Relaxed structures: Cr2CoGaO6

In Cr2CoGaO6, one Co atom in 4 was replaced by Ge or Cd. All runs used one cell of 40 atoms, in which the atoms and the lattice relaxed.

Cr2CoGaO6 (R3), spin-polarized, relaxed in r2SCAN (doubtful: the cells may be in different spin or electronic states, so their differences needn't come from the stated change):
{"group": "R3", "cell": {"a": 5.001, "c": 13.474}, "sites": [["Co", "3a", 0, 0, 0.9893], ["Cr", "3a", 0, 0, 0.1924], ["Cr", "3a", 0, 0, 0.6939], ["Ga", "3a", 0, 0, 0.4888], ["O", "9b", 0.0269, 0.3574, 0.7643], ["O", "9b", 0.0333, 0.6709, 0.2632]]}

Cr2CoGaO6 (R3), spin-polarized, relaxed in r2SCAN+rVV10 (doubtful: the cells may be in different spin or electronic states, so their differences needn't come from the stated change):
{"group": "R3", "cell": {"a": 4.992, "c": 13.431}, "sites": [["Co", "3a", 0, 0, 0.0106], ["Cr", "3a", 0, 0, 0.3061], ["Cr", "3a", 0, 0, 0.8075], ["Ga", "3a", 0, 0, 0.5112], ["O", "9b", 0.0031, 0.3095, 0.9024], ["O", "9b", 0.0043, 0.6998, 0.4035]]}

Ge substituting for Co in Cr2CoGaO6 (R3), 1 in 4, spin-polarized, relaxed in r2SCAN (doubtful: the cells may be in different spin or electronic states, so their differences needn't come from the stated change):
{"group": "R3", "cell": {"a": 9.972, "c": 13.491}, "sites": [["Co", "9b", 0.1673, 0.3355, 0.3224], ["Cr", "3a", 0, 0, 0.1992], ["Cr", "3a", 0, 0, 0.6922], ["Cr", "9b", 0.1656, 0.8314, 0.5266], ["Cr", "9b", 0.1671, 0.3366, 0.0263], ["Ga", "3a", 0, 0, 0.4893], ["Ga", "9b", 0.1659, 0.8297, 0.8207], ["Ge", "3a", 0, 0, 0.9945], ["O", "9b", 0.0005, 0.3454, 0.1003], ["O", "9b", 0.0043, 0.8545, 0.0944], ["O", "9b", 0.005, 0.6502, 0.5932], ["O", "9b", 0.008, 0.1714, 0.9352], ["O", "9b", 0.0083, 0.1553, 0.5955], ["O", "9b", 0.0139, 0.8326, 0.4297], ["O", "9b", 0.1674, 0.6783, 0.4314], ["O", "9b", 0.1713, 0.4832, 0.9284]]}

Ge substituting for Co in Cr2CoGaO6 (R3), 1 in 4, spin-polarized, relaxed in PBEsol:
{"group": "R3", "cell": {"a": 9.87, "c": 13.382}, "sites": [["Co", "9b", 0.1666, 0.3342, 0.3332], ["Cr", "3a", 0, 0, 0.2007], ["Cr", "3a", 0, 0, 0.6908], ["Cr", "9b", 0.002, 0.5028, 0.1954], ["Cr", "9b", 0.1696, 0.8304, 0.0246], ["Ga", "3a", 0, 0, 0.4903], ["Ga", "9b", 0.1671, 0.8304, 0.8198], ["Ge", "3a", 0, 0, 0.9943], ["O", "9b", 0.001, 0.3495, 0.096], ["O", "9b", 0.0052, 0.8543, 0.0934], ["O", "9b", 0.0114, 0.1746, 0.9323], ["O", "9b", 0.0155, 0.6792, 0.928], ["O", "9b", 0.0165, 0.8339, 0.4277], ["O", "9b", 0.1548, 0.0014, 0.5959], ["O", "9b", 0.1645, 0.4855, 0.9285], ["O", "9b", 0.1672, 0.6815, 0.4293]]}

Ge substituting for Co in Cr2CoGaO6 (R3), 1 in 4, spin-polarized, relaxed in r2SCAN+rVV10 (doubtful: the cells may be in different spin or electronic states, so their differences needn't come from the stated change):
{"group": "R3", "cell": {"a": 9.952, "c": 13.446}, "sites": [["Co", "9b", 0.1674, 0.3356, 0.3223], ["Cr", "3a", 0, 0, 0.1993], ["Cr", "3a", 0, 0, 0.6923], ["Cr", "9b", 0.1655, 0.8314, 0.5267], ["Cr", "9b", 0.1672, 0.3367, 0.0265], ["Ga", "3a", 0, 0, 0.4893], ["Ga", "9b", 0.166, 0.8298, 0.8207], ["Ge", "3a", 0, 0, 0.9943], ["O", "9b", 0.0006, 0.3455, 0.1003], ["O", "9b", 0.0043, 0.8545, 0.0944], ["O", "9b", 0.0049, 0.6501, 0.5933], ["O", "9b", 0.0081, 0.1715, 0.935], ["O", "9b", 0.0084, 0.1554, 0.5956], ["O", "9b", 0.0137, 0.8325, 0.4298], ["O", "9b", 0.1675, 0.6784, 0.4313], ["O", "9b", 0.1711, 0.4834, 0.9285]]}

Ge substituting for Co in Cr2CoGaO6 (R3), 1 in 4, spin-polarized, relaxed in HSE06:
{"group": "R3", "cell": {"a": 9.957, "c": 13.495}, "sites": [["Co", "9b", 0.1675, 0.3353, 0.3246], ["Cr", "3a", 0, 0, 0.199], ["Cr", "3a", 0, 0, 0.6913], ["Cr", "9b", 0.1666, 0.3351, 0.0258], ["Cr", "9b", 0.1676, 0.8322, 0.5267], ["Ga", "3a", 0, 0, 0.4863], ["Ga", "9b", 0.1653, 0.8286, 0.821], ["Ge", "3a", 0, 0, 0.9953], ["O", "9b", 0.0023, 0.153, 0.5945], ["O", "9b", 0.0045, 0.8552, 0.0951], ["O", "9b", 0.0054, 0.6506, 0.5935], ["O", "9b", 0.0081, 0.1706, 0.9361], ["O", "9b", 0.0118, 0.3344, 0.433], ["O", "9b", 0.0165, 0.8334, 0.428], ["O", "9b", 0.1676, 0.6789, 0.4313], ["O", "9b", 0.1694, 0.4818, 0.9292]]}

Cd substituting for Co in Cr2CoGaO6 (R3), 1 in 4, spin-polarized, relaxed in r2SCAN (doubtful: the cells may be in different spin or electronic states, so their differences needn't come from the stated change):
{"group": "R3", "cell": {"a": 10.029, "c": 13.495}, "sites": [["Cd", "3a", 0, 0, 0.973], ["Co", "9b", 0.001, 0.5013, 0.9927], ["Cr", "3a", 0, 0, 0.1936], ["Cr", "3a", 0, 0, 0.6942], ["Cr", "9b", 0.0067, 0.5033, 0.1954], ["Cr", "9b", 0.1678, 0.8287, 0.0255], ["Ga", "3a", 0, 0, 0.4901], ["Ga", "9b", 0.1645, 0.3345, 0.8186], ["O", "9b", 0.0034, 0.1513, 0.5974], ["O", "9b", 0.005, 0.8429, 0.1024], ["O", "9b", 0.0058, 0.3537, 0.0928], ["O", "9b", 0.0059, 0.6595, 0.6007], ["O", "9b", 0.0115, 0.8322, 0.4332], ["O", "9b", 0.0194, 0.2097, 0.9234], ["O", "9b", 0.1701, 0.6822, 0.4333], ["O", "9b", 0.1709, 0.0152, 0.2637]]}

Cd substituting for Co in Cr2CoGaO6 (R3), 1 in 4, spin-polarized, relaxed in PBEsol:
{"group": "R3", "cell": {"a": 9.931, "c": 13.395}, "sites": [["Cd", "3a", 0, 0, 0.9757], ["Co", "9b", 0.001, 0.5022, 0.0011], ["Cr", "3a", 0, 0, 0.1971], ["Cr", "3a", 0, 0, 0.6912], ["Cr", "9b", 0.0069, 0.5012, 0.1964], ["Cr", "9b", 0.1689, 0.8289, 0.0239], ["Ga", "3a", 0, 0, 0.4879], ["Ga", "9b", 0.167, 0.832, 0.8173], ["O", "9b", 0.0032, 0.6602, 0.6005], ["O", "9b", 0.0056, 0.3531, 0.0924], ["O", "9b", 0.009, 0.8454, 0.1033], ["O", "9b", 0.0166, 0.8326, 0.4288], ["O", "9b", 0.0211, 0.2092, 0.9222], ["O", "9b", 0.1559, 0.0058, 0.5961], ["O", "9b", 0.1697, 0.0076, 0.2669], ["O", "9b", 0.171, 0.6864, 0.4298]]}

Cd substituting for Co in Cr2CoGaO6 (R3), 1 in 4, spin-polarized, relaxed in r2SCAN+rVV10 (doubtful: the cells may be in different spin or electronic states, so their differences needn't come from the stated change):
{"group": "R3", "cell": {"a": 10.01, "c": 13.443}, "sites": [["Cd", "3a", 0, 0, 0.9724], ["Co", "9b", 0.0011, 0.5013, 0.9925], ["Cr", "3a", 0, 0, 0.1933], ["Cr", "3a", 0, 0, 0.6945], ["Cr", "9b", 0.0066, 0.5033, 0.1955], ["Cr", "9b", 0.1678, 0.8289, 0.0257], ["Ga", "3a", 0, 0, 0.4899], ["Ga", "9b", 0.1647, 0.3347, 0.8186], ["O", "9b", 0.0034, 0.1513, 0.5975], ["O", "9b", 0.0054, 0.8431, 0.1023], ["O", "9b", 0.0058, 0.3536, 0.093], ["O", "9b", 0.0061, 0.6594, 0.6005], ["O", "9b", 0.0115, 0.8322, 0.4331], ["O", "9b", 0.0191, 0.2096, 0.9237], ["O", "9b", 0.1701, 0.6821, 0.4334], ["O", "9b", 0.171, 0.0152, 0.2636]]}
